Relaxed structures: MgSnSe2

In MgSnSe2, every Se atom was replaced by S or Te. Each began in the structure of MgSnSe2, and the atoms and the lattice relaxed within its symmetry.

MgSnSe2 (P4/nmm), relaxed in r2SCAN (VASP):
{"group": "P4/nmm", "origin": 2, "cell": {"a": 4.129, "c": 22.933}, "sites": [["Mg", "2c", 0.25, 0.25, 0.3265], ["Mg", "2c", 0.25, 0.25, 0.5567], ["Se", "2c", 0.25, 0.25, 0.2104], ["Se", "2c", 0.25, 0.25, 0.442], ["Se", "2c", 0.25, 0.25, 0.6721], ["Se", "2c", 0.25, 0.25, 0.938], ["Sn", "2c", 0.25, 0.25, 0.0629], ["Sn", "2c", 0.25, 0.25, 0.7967]]}

MgSnSe2 (P4/nmm), relaxed in PBEsol (VASP):
{"group": "P4/nmm", "origin": 2, "cell": {"a": 4.085, "c": 22.673}, "sites": [["Mg", "2c", 0.25, 0.25, 0.3237], ["Mg", "2c", 0.25, 0.25, 0.5574], ["Se", "2c", 0.25, 0.25, 0.2039], ["Se", "2c", 0.25, 0.25, 0.441], ["Se", "2c", 0.25, 0.25, 0.6744], ["Se", "2c", 0.25, 0.25, 0.9343], ["Sn", "2c", 0.25, 0.25, 0.0644], ["Sn", "2c", 0.25, 0.25, 0.8011]]}

MgSnSe2 (P4/nmm), relaxed in SOGGA (VASP):
{"group": "P4/nmm", "origin": 2, "cell": {"a": 4.062, "c": 22.584}, "sites": [["Mg", "2c", 0.25, 0.25, 0.3231], ["Mg", "2c", 0.25, 0.25, 0.5576], ["Se", "2c", 0.25, 0.25, 0.2028], ["Se", "2c", 0.25, 0.25, 0.4408], ["Se", "2c", 0.25, 0.25, 0.6751], ["Se", "2c", 0.25, 0.25, 0.9341], ["Sn", "2c", 0.25, 0.25, 0.0644], ["Sn", "2c", 0.25, 0.25, 0.802]]}

MgSnS2 (P4/nmm), unstable to distortion according to a learned potential, relaxed in r2SCAN (VASP):
{"group": "P4/nmm", "origin": 2, "cell": {"a": 3.886, "c": 23.564}, "sites": [["Mg", "2c", 0.25, 0.25, 0.3406], ["Mg", "2c", 0.25, 0.25, 0.5539], ["S", "2c", 0.25, 0.25, 0.237], ["S", "2c", 0.25, 0.25, 0.4469], ["S", "2c", 0.25, 0.25, 0.6618], ["S", "2c", 0.25, 0.25, 0.9582], ["Sn", "2c", 0.25, 0.25, 0.0684], ["Sn", "2c", 0.25, 0.25, 0.7794]]}

MgSnS2 (P4/nmm), unstable to distortion according to a learned potential, relaxed in PBEsol (VASP):
{"group": "P4/nmm", "origin": 2, "cell": {"a": 3.85, "c": 23.013}, "sites": [["Mg", "2c", 0.25, 0.25, 0.3367], ["Mg", "2c", 0.25, 0.25, 0.5555], ["S", "2c", 0.25, 0.25, 0.2304], ["S", "2c", 0.25, 0.25, 0.4457], ["S", "2c", 0.25, 0.25, 0.6662], ["S", "2c", 0.25, 0.25, 0.9574], ["Sn", "2c", 0.25, 0.25, 0.0707], ["Sn", "2c", 0.25, 0.25, 0.7867]]}

MgSnS2 (P4/nmm), unstable to distortion according to a learned potential, relaxed in SOGGA (VASP):
{"group": "P4/nmm", "origin": 2, "cell": {"a": 3.816, "c": 22.885}, "sites": [["Mg", "2c", 0.25, 0.25, 0.3362], ["Mg", "2c", 0.25, 0.25, 0.5562], ["S", "2c", 0.25, 0.25, 0.2296], ["S", "2c", 0.25, 0.25, 0.4455], ["S", "2c", 0.25, 0.25, 0.6678], ["S", "2c", 0.25, 0.25, 0.9581], ["Sn", "2c", 0.25, 0.25, 0.0718], ["Sn", "2c", 0.25, 0.25, 0.7899]]}

MgSnTe2 (P4/nmm), relaxed in PBEsol (VASP):
{"group": "P4/nmm", "origin": 2, "cell": {"a": 4.354, "c": 24.206}, "sites": [["Mg", "2c", 0.25, 0.25, 0.3198], ["Mg", "2c", 0.25, 0.25, 0.5587], ["Sn", "2c", 0.25, 0.25, 0.0654], ["Sn", "2c", 0.25, 0.25, 0.8058], ["Te", "2c", 0.25, 0.25, 0.1979], ["Te", "2c", 0.25, 0.25, 0.4395], ["Te", "2c", 0.25, 0.25, 0.6785], ["Te", "2c", 0.25, 0.25, 0.9354]]}

MgSnTe2 (P4/nmm), relaxed in SOGGA (VASP):
{"group": "P4/nmm", "origin": 2, "cell": {"a": 4.328, "c": 24.096}, "sites": [["Mg", "2c", 0.25, 0.25, 0.3194], ["Mg", "2c", 0.25, 0.25, 0.5589], ["Sn", "2c", 0.25, 0.25, 0.0654], ["Sn", "2c", 0.25, 0.25, 0.8064], ["Te", "2c", 0.25, 0.25, 0.1972], ["Te", "2c", 0.25, 0.25, 0.4393], ["Te", "2c", 0.25, 0.25, 0.6791], ["Te", "2c", 0.25, 0.25, 0.9354]]}

MgSnS2 (P4/nmm), held on the lattice of MgSnSe2, relaxed in r2SCAN (VASP):
{"group": "P4/nmm", "origin": 2, "cell": {"a": 4.128, "c": 22.931}, "sites": [["Mg", "2c", 0.25, 0.25, 0.3386], ["Mg", "2c", 0.25, 0.25, 0.5533], ["S", "2c", 0.25, 0.25, 0.2331], ["S", "2c", 0.25, 0.25, 0.4463], ["S", "2c", 0.25, 0.25, 0.6613], ["S", "2c", 0.25, 0.25, 0.9495], ["Sn", "2c", 0.25, 0.25, 0.0616], ["Sn", "2c", 0.25, 0.25, 0.7767]]}

MgSnS2 (P4/nmm), held on the lattice of MgSnSe2, relaxed in PBEsol (VASP):
{"group": "P4/nmm", "origin": 2, "cell": {"a": 4.085, "c": 22.673}, "sites": [["Mg", "2c", 0.25, 0.25, 0.3347], ["Mg", "2c", 0.25, 0.25, 0.5543], ["S", "2c", 0.25, 0.25, 0.2263], ["S", "2c", 0.25, 0.25, 0.4449], ["S", "2c", 0.25, 0.25, 0.6645], ["S", "2c", 0.25, 0.25, 0.9455], ["Sn", "2c", 0.25, 0.25, 0.0607], ["Sn", "2c", 0.25, 0.25, 0.7821]]}

MgSnS2 (P4/nmm), held on the lattice of MgSnSe2, relaxed in SOGGA (VASP):
{"group": "P4/nmm", "origin": 2, "cell": {"a": 4.062, "c": 22.585}, "sites": [["Mg", "2c", 0.25, 0.25, 0.3339], ["Mg", "2c", 0.25, 0.25, 0.5546], ["S", "2c", 0.25, 0.25, 0.2249], ["S", "2c", 0.25, 0.25, 0.4446], ["S", "2c", 0.25, 0.25, 0.6655], ["S", "2c", 0.25, 0.25, 0.9453], ["Sn", "2c", 0.25, 0.25, 0.0608], ["Sn", "2c", 0.25, 0.25, 0.7835]]}
